Monoclinic GeHfN2O from first principles

GeHfN2O was built from GeSiN2O (Cm; itself made from Si2N2O by substitution) by replacing Si by Hf.

PBE: plane-wave DFT (GPAW), gave the structure
mBJ: DFT with a model potential (VASP), at the PBE geometry
SevenNet-l3i5: machine-learned potential, relaxed for itself

Computing times, on virtual CPUs of a shared server
Method | k-points | One run
PBE (GPAW) | 5×5×5 | 4 min on 4 CPUs
mBJ (VASP) | 5×5×5 | not given
SevenNet-l3i5 | n/a | under 1 s on 1 CPU
One run is the wall time to compute the 10-atom cell from scratch, at fixed geometry with those k-points, plus any analysis of its bands, orbitals and charges, which differs between methods.

An atom moved by 0.9 Å as the cell relaxed, so its bonds may not be those that it was built with.

data_GeHfN2O
_symmetry_space_group_name_H-M 'Cm'
_symmetry_Int_Tables_number 8
_cell_length_a 5.681
_cell_length_b 10.376
_cell_length_c 5.536
_cell_angle_alpha 90
_cell_angle_beta 99.14
_cell_angle_gamma 90
loop_
_atom_site_label
_atom_site_fract_x
_atom_site_fract_y
_atom_site_fract_z
N1 0.0277 0.2581 0.5981
N2 0.3758 0.3019 0.0989
O1 0.303 0 0.2528
O2 0.8427 0 0.6789
Hf1 0.2117 0.1767 0.3067
Ge1 0.312 0.3332 0.7731

Hf has 4 N at 2.05 to 2.32 and 1 O at 1.94 Å; Ge has 3 N at 1.81 to 1.93 and 1 O at 1.82 Å.

Property | Method and value
Band gap (eV) | PBE gives 2.31, mBJ gives 3.64
Formation energy (eV/atom) | PBE gives −1.217, SevenNet-l3i5 gives −1.333
Volume per atom (Å³) | PBE gives 16.11, SevenNet-l3i5 gives 16.04
Bulk modulus (GPa) | SevenNet-l3i5 gives 88
Harmonic-mean electron mass (m_e) | PBE gives 0.499

In PBE the valence edge is mainly N p.

At 0 K, SevenNet-l3i5 finds no imaginary vibration in a supercell of 80 atoms.